Relaxed structures: BaSr3O4

Hydrostatic pressure was applied to BaSr3O4. The atoms and the lattice relaxed at each pressure.

BaSr3O4 (Pm-3m), relaxed in r2SCAN (VASP):
{"group": "Pm-3m", "cell": {"a": 5.277}, "sites": [["Ba", "1a", 0, 0, 0], ["O", "1b", 0.5, 0.5, 0.5], ["O", "3d", 0, 0, 0.5], ["Sr", "3c", 0, 0.5, 0.5]]}

BaSr3O4 (Pm-3m), relaxed in MS-B86bl (VASP):
{"group": "Pm-3m", "cell": {"a": 5.326}, "sites": [["Ba", "1a", 0, 0, 0], ["O", "1b", 0.5, 0.5, 0.5], ["O", "3d", 0, 0, 0.5], ["Sr", "3c", 0, 0.5, 0.5]]}

BaSr3O4 (Pm-3m), at 2 GPa, relaxed in r2SCAN (VASP):
{"group": "Pm-3m", "cell": {"a": 5.239}, "sites": [["Ba", "1a", 0, 0, 0], ["O", "1b", 0.5, 0.5, 0.5], ["O", "3d", 0, 0, 0.5], ["Sr", "3c", 0, 0.5, 0.5]]}

BaSr3O4 (Pm-3m), at 2 GPa, relaxed in PBEsol (VASP):
{"group": "Pm-3m", "cell": {"a": 5.2}, "sites": [["Ba", "1a", 0, 0, 0], ["O", "1b", 0.5, 0.5, 0.5], ["O", "3d", 0, 0, 0.5], ["Sr", "3c", 0, 0.5, 0.5]]}

BaSr3O4 (Pm-3m), at 2 GPa, relaxed in MS-B86bl (VASP):
{"group": "Pm-3m", "cell": {"a": 5.283}, "sites": [["Ba", "1a", 0, 0, 0], ["O", "1b", 0.5, 0.5, 0.5], ["O", "3d", 0, 0, 0.5], ["Sr", "3c", 0, 0.5, 0.5]]}

BaSr3O4 (Pm-3m), at 4 GPa, relaxed in r2SCAN (VASP):
{"group": "Pm-3m", "cell": {"a": 5.205}, "sites": [["Ba", "1a", 0, 0, 0], ["O", "1b", 0.5, 0.5, 0.5], ["O", "3d", 0, 0, 0.5], ["Sr", "3c", 0, 0.5, 0.5]]}

BaSr3O4 (Pm-3m), at 4 GPa, relaxed in PBEsol (VASP):
{"group": "Pm-3m", "cell": {"a": 5.166}, "sites": [["Ba", "1a", 0, 0, 0], ["O", "1b", 0.5, 0.5, 0.5], ["O", "3d", 0, 0, 0.5], ["Sr", "3c", 0, 0.5, 0.5]]}

BaSr3O4 (Pm-3m), at 4 GPa, relaxed in MS-B86bl (VASP):
{"group": "Pm-3m", "cell": {"a": 5.244}, "sites": [["Ba", "1a", 0, 0, 0], ["O", "1b", 0.5, 0.5, 0.5], ["O", "3d", 0, 0, 0.5], ["Sr", "3c", 0, 0.5, 0.5]]}

BaSr3O4 (Pm-3m), at 6 GPa, relaxed in r2SCAN (VASP):
{"group": "Pm-3m", "cell": {"a": 5.173}, "sites": [["Ba", "1a", 0, 0, 0], ["O", "1b", 0.5, 0.5, 0.5], ["O", "3d", 0, 0, 0.5], ["Sr", "3c", 0, 0.5, 0.5]]}

BaSr3O4 (Pm-3m), at 6 GPa, relaxed in PBEsol (VASP):
{"group": "Pm-3m", "cell": {"a": 5.135}, "sites": [["Ba", "1a", 0, 0, 0], ["O", "1b", 0.5, 0.5, 0.5], ["O", "3d", 0, 0, 0.5], ["Sr", "3c", 0, 0.5, 0.5]]}

BaSr3O4 (Pm-3m), at 6 GPa, relaxed in MS-B86bl (VASP):
{"group": "Pm-3m", "cell": {"a": 5.209}, "sites": [["Ba", "1a", 0, 0, 0], ["O", "1b", 0.5, 0.5, 0.5], ["O", "3d", 0, 0, 0.5], ["Sr", "3c", 0, 0.5, 0.5]]}

BaSr3O4 (Pm-3m), at 8 GPa, relaxed in r2SCAN (VASP):
{"group": "Pm-3m", "cell": {"a": 5.144}, "sites": [["Ba", "1a", 0, 0, 0], ["O", "1b", 0.5, 0.5, 0.5], ["O", "3d", 0, 0, 0.5], ["Sr", "3c", 0, 0.5, 0.5]]}

BaSr3O4 (Pm-3m), at 8 GPa, relaxed in PBEsol (VASP):
{"group": "Pm-3m", "cell": {"a": 5.106}, "sites": [["Ba", "1a", 0, 0, 0], ["O", "1b", 0.5, 0.5, 0.5], ["O", "3d", 0, 0, 0.5], ["Sr", "3c", 0, 0.5, 0.5]]}

BaSr3O4 (Pm-3m), at 8 GPa, relaxed in MS-B86bl (VASP):
{"group": "Pm-3m", "cell": {"a": 5.177}, "sites": [["Ba", "1a", 0, 0, 0], ["O", "1b", 0.5, 0.5, 0.5], ["O", "3d", 0, 0, 0.5], ["Sr", "3c", 0, 0.5, 0.5]]}
